Computed properties of Ca4PdAg (P4/mcc)

The starting structure is a calculated one from the Alexandria database (agm005767161).

Our DFT code relaxed the cell in r2SCAN, with our DFT code's soft PAW datasets, plane waves to 500 eV, Gaussian smearing of 0.1 eV. That geometry also served for the hybrid HSE06 (our DFT code). A copy was also relaxed with PBEsol (our DFT code) and the machine-learned potential SevenNet-0.

Computing times, on virtual CPUs of a shared AMD EPYC server
Method | k-points | One run
r2SCAN (our DFT code) | 4×4×5 | 62 s on 1 CPU
r2SCAN (GPAW) | 4×4×5 | not given
PBEsol (our DFT code) | 4×4×5 | 32 s on 1 CPU
mBEEF (VASP) | 4×4×5 | not given
r2SCAN+rVV10 (VASP) | 4×4×5 | not given
HISS (our DFT code) | 4×4×5 | 63 s on 6 CPUs
HSE06 (our DFT code) | 4×4×5 | 81 s on 6 CPUs
SevenNet-0 | n/a | under 1 s on 1 CPU
One run is the wall time to compute the 12-atom cell from scratch, at fixed geometry with those k-points, plus any analysis of its bands, orbitals and charges, which differs between methods.

HSE06 tends to make a metal's bands too wide and its moments too large, so a GGA is often nearer to measurement. The density of states is a broadened average over interpolated bands, and can be 20% or more from the value at the Fermi level itself.

The crystal is tetragonal (P4/mcc). Its primitive cell in POSCAR format:
Ca4PdAg
1.0
7.3172 0 0
0 7.3172 0
0 0 6.5828
Ca Pd Ag
8 2 2
Direct
0.1698 0.31 0
0.8302 0.69 0
0.69 0.1698 0
0.31 0.8302 0
0.1698 0.69 0.5
0.8302 0.31 0.5
0.69 0.8302 0.5
0.31 0.1698 0.5
0 0 0.25
0 0 0.75
0.5 0.5 0.25
0.5 0.5 0.75

Property | Method and value
Formation energy (eV/atom) | r2SCAN gives −0.361, PBEsol gives −0.359, SevenNet-0 gives −0.394
Volume per atom (Å³) | r2SCAN gives 29.37, PBEsol gives 27.94, SevenNet-0 gives 30.04
Bulk modulus (GPa) | PBEsol gives 36, SevenNet-0 gives 28
Density of states within 0.4 eV of E_F (states/eV per atom) | r2SCAN gives 0.69, HSE06 gives 0.60, PBEsol gives 0.71
Shear modulus (GPa) | PBEsol gives 16, SevenNet-0 gives 10
Debye temperature from elasticity (K) | PBEsol gives 229, SevenNet-0 gives 183
Highest phonon at Γ (cm⁻¹) | PBEsol gives 207, SevenNet-0 gives 174

It has no band gap in r2SCAN. It has none in HISS or HSE06 either.

At 0 K, PBEsol finds no imaginary vibration at the zone centre, though SevenNet-0 finds a vibration that is very soft or unstable.